Relaxed structures: Hf2TiNbN4

Biaxial strain was applied to Hf2TiNbN4 in the (001) plane. Positive strain is tensile. Indices refer to the conventional cell of the ordered crystal (Cmmm). On the tetragonal axes of the simpler crystal in which Ti and Nb aren't told apart, (001) is of the type {100}. The atoms and the rest of the lattice relaxed, so that the only stress is the imposed one.

Hf2TiNbN4 (Cmmm), -0.5% biaxial strain in the (001) plane, relaxed in PBEsol (VASP):
{"group": "Cmmm", "cell": {"a": 6.219, "b": 8.758, "c": 3.112}, "sites": [["Hf", "4f", 0.25, 0.25, 0.5], ["N", "4h", 0.2406, 0, 0.5], ["N", "4i", 0, 0.2444, 0], ["Nb", "2b", 0, 0.5, 0], ["Ti", "2a", 0, 0, 0]]}

Hf2TiNbN4 (Cmmm), +0.5% biaxial strain in the (001) plane, relaxed in PBEsol (VASP):
{"group": "Cmmm", "cell": {"a": 6.281, "b": 8.846, "c": 3.09}, "sites": [["Hf", "4f", 0.25, 0.25, 0.5], ["N", "4h", 0.2402, 0, 0.5], ["N", "4i", 0, 0.2447, 0], ["Nb", "2b", 0, 0.5, 0], ["Ti", "2a", 0, 0, 0]]}

Hf2TiNbN4 (Cmmm), +1% biaxial strain in the (001) plane, relaxed in PBEsol (VASP):
{"group": "Cmmm", "cell": {"a": 6.312, "b": 8.89, "c": 3.08}, "sites": [["Hf", "4f", 0.25, 0.25, 0.5], ["N", "4h", 0.24, 0, 0.5], ["N", "4i", 0, 0.2449, 0], ["Nb", "2b", 0, 0.5, 0], ["Ti", "2a", 0, 0, 0]]}

Hf2TiNbN4 (Cmmm), +1% biaxial strain in the (001) plane, other dimensions held, relaxed in PBEsol (VASP):
{"group": "Cmmm", "cell": {"a": 6.312, "b": 8.89, "c": 3.101}, "sites": [["Hf", "4f", 0.25, 0.25, 0.5], ["N", "4h", 0.2404, 0, 0.5], ["N", "4i", 0, 0.2448, 0], ["Nb", "2b", 0, 0.5, 0], ["Ti", "2a", 0, 0, 0]]}
